Monoclinic InGaAlAsSb2 from first principles

InGaAlAsSb2 was derived from Ga2AlAsSb2 (Cm; itself made from GaSb by substitution) by replacing 50% of the Ga by In in an ordered pattern.

Structure relaxed by PBE in the program VASP. Also run on that structure: the hybrid HSE06 (VASP). Relaxed separately: the machine-learned potential MACE-MPA-0.

Computing times, on virtual CPUs of a shared server
Method | k-points | One run
PBE (VASP) | 6×6×3 | not given
MS2 (GPAW) | 6×6×3 | 27 min on 8 CPUs
HSE06 (VASP) | 4×4×2 | not given
MACE-MPA-0 | n/a | under 1 s on 1 CPU
One run is the wall time to compute the 12-atom cell from scratch, at fixed geometry with those k-points, plus any analysis of its bands, orbitals and charges, which differs between methods.

{"space_group": "Cm (No. 8)", "abc_angstrom": [16.23, 4.39, 10.453], "angles": [90, 105.81, 90], "sites": [["Al", "2a", 0.108, 0, 0.2352], ["Al", "2a", 0.7175, 0, 0.9465], ["In", "2a", 0.3963, 0, 0.2826], ["Ga", "2a", 0.0513, 0, 0.6017], ["Ga", "2a", 0.7815, 0, 0.5655], ["In", "2a", 0.445, 0, 0.8684], ["As", "2a", 0.9936, 0, 0.3538], ["As", "2a", 0.9314, 0, 0.7159], ["Sb", "2a", 0.2631, 0, 0.4135], ["Sb", "2a", 0.6494, 0, 0.6807], ["Sb", "2a", 0.5985, 0, 0.082], ["Sb", "2a", 0.3147, 0, 0.004]]}

At 0 K, MACE-MPA-0 finds no imaginary vibration in a supercell of 24 atoms. Its PBE energy of mixing from Ga2AlAsSb2 and In2AlAsSb2 in the Cm structure is −5 meV/atom.

Method | Band gap (eV) | Formation energy (eV/atom) | Volume per atom (Å³) | Bulk modulus (GPa)
PBE | 0.05 | −0.185 | 29.86 | n/a
HSE06 | 0.77 | n/a | n/a | n/a
MACE-MPA-0 | n/a | −0.203 | 29.67 | 50

The PBE gap is so narrow that the bands may be crossed or inverted.